Crystal record: NiSnP (F-43m)

NiSnP was modelled from NiAlP (F-43m) by replacing Al by Sn.

r2SCAN: meta-GGA DFT (VASP), gave the structure
HSE06: hybrid DFT (VASP), at the r2SCAN geometry
PBEsol: plane-wave DFT (VASP), relaxed for itself
HSEsol: hybrid DFT (VASP), at the r2SCAN geometry

Computing times, on virtual CPUs of a shared Intel Xeon server
Method | k-points | One run
r2SCAN (VASP) | 12×12×12 | not given
PBEsol (VASP) | 12×12×12 | not given
MS2 (GPAW) | 12×12×12 | 3.7 min on 2 CPUs
HSE06 (VASP) | 10×10×10 | not given
HSEsol (VASP) | 10×10×10 | not given
PBEsol+DMFT (w2dynamics) | 18×18×18 | not given
One run is the wall time to compute the 3-atom cell from scratch, at fixed geometry with those k-points, plus any analysis of its bands, orbitals and charges, which differs between methods. HSE06 (VASP) takes its exact exchange from every second k-point along each axis. HSEsol (VASP) takes its exact exchange from every second k-point along each axis. DMFT's k-points and times are for primitive cells, which can have fewer atoms, and one run covers its bands and all the iterations of its loop.

A machine-learned potential finds that this structure, once disturbed, distorts and gains at least 175 meV per atom. The properties listed below are for a state with no moment on Ni. The formation energy's elemental references include orthorhombic P. The Fermi velocity is from interpolated bands, which at times puts it 10 to 20% too low. HSE06 tends to make a metal's bands too wide and its moments too large, so a GGA is often nearer to measurement. HSEsol tends to make a metal's bands too wide and its moments too large, so a GGA is often nearer to measurement. HSEsol is HSE06's screened hybrid on PBEsol in place of PBE. The density of states is a broadened average over interpolated bands, and can be 20% or more from the value at the Fermi level itself.

Property | Method and value
Formation energy (eV/atom) | r2SCAN gives 0.009, PBEsol gives −0.105
Volume per atom (Å³) | r2SCAN gives 17.23, PBEsol gives 16.92
Density of states at E_F (states/eV per atom) | r2SCAN gives 0.59, HSE06 gives 0.45, PBEsol gives 0.64, HSEsol gives 0.46
Highest phonon at Γ (cm⁻¹) | r2SCAN gives 188, PBEsol gives 193
Mean Fermi velocity (10⁵ m/s) | r2SCAN gives 5.4, HSE06 gives 7.1, PBEsol gives 5.2, HSEsol gives 7.1

It has no band gap in r2SCAN. It has none in HSE06 or HSEsol either. Dynamical mean-field theory (PBEsol+DMFT in w2dynamics; U = 8.5 eV and J = 0.93 eV on Ni d; a static U of 2 eV on P p) describes the paramagnet at 600 K. Such results depend on U and J, and some true Mott insulators stay metals. The paramagnet is a Fermi liquid. It has a mass enhancement of 1.1 and no large unscreened d moment.

At 0 K, r2SCAN finds no imaginary vibration at the zone centre, though PBEsol finds it unstable against strain.

data_NiSnP
_symmetry_space_group_name_H-M 'F-43m'
_symmetry_Int_Tables_number 216
_cell_length_a 5.914
_cell_length_b 5.914
_cell_length_c 5.914
_cell_angle_alpha 90
_cell_angle_beta 90
_cell_angle_gamma 90
loop_
_atom_site_label
_atom_site_fract_x
_atom_site_fract_y
_atom_site_fract_z
Sn1 0.25 0.25 0.25
P1 0.25 0.25 0.75
Ni1 0 0 0